Computed properties of Cd3HgZnSTe4 (Cm)

Cd3HgZnSTe4 was modelled from Cd4ZnSTe4 (Cm; itself made from CdTe by substitution) by replacing 25% of the Cd by Hg in an ordered pattern.

r2SCAN: meta-GGA DFT (our DFT code), gave the structure
HSE06: hybrid DFT (VASP), at the r2SCAN geometry

Computing times, on virtual CPUs of a shared Intel Xeon server
Method | k-points | One run
r2SCAN (our DFT code) | 6×6×6 | 3.2 min on 4 CPUs
revM11 (VASP) | 3×3×3 | not given
HSE06 (VASP) | 3×3×3 | not given
One run is the wall time to compute the 10-atom cell from scratch, at fixed geometry with those k-points, plus any analysis of its bands, orbitals and charges, which differs between methods.

Spin-orbit coupling is left out of the properties listed below, though the crystal holds Hg and Te. The formation energy's elemental references include the S8 molecule.

Property | r2SCAN | HSE06
Band gap (eV) | 0.67 | 1.10
Formation energy (eV/atom) | −0.508 | n/a
Volume per atom (Å³) | 31.70 | n/a
Harmonic-mean electron mass (m_e) | 0.077 | n/a

In r2SCAN the gap is direct; the valence edge is mainly Te p. revM11 typically makes a semiconductor's gap 4.3 eV too wide. The hybrid revM11 in the program VASP disagrees on the band gap, giving 5.64 eV. Local-orbital PBEsol in the program GPAW disagrees on the band gap, giving 0.22 eV.

At 0 K, r2SCAN finds no imaginary vibration at the zone centre. Its r2SCAN energy of mixing from Cd4ZnSTe4 and Hg4ZnSTe4 in the Cm structure is +14 meV/atom.

The crystal is monoclinic (Cm). Its primitive cell in JSON:
{"lattice_angstrom": [[0.0, -4.4872, 0.0], [-7.4131, 2.2436, -0.0075], [-2.0314, 2.2436, -9.5332]], "species": ["S", "Zn", "Hg", "Cd", "Cd", "Cd", "Te", "Te", "Te", "Te"], "fractional": [[0.6017, 0.0379, 0.1655], [0.5974, 0.8193, 0.3756], [0.0113, 0.9915, 0.0311], [0.2014, 0.6184, 0.7844], [0.4013, 0.2002, 0.6023], [0.7863, 0.3686, 0.204], [0.8004, 0.6475, 0.9534], [0.0049, 0.243, 0.7668], [0.1877, 0.8569, 0.5184], [0.4076, 0.4668, 0.3484]]}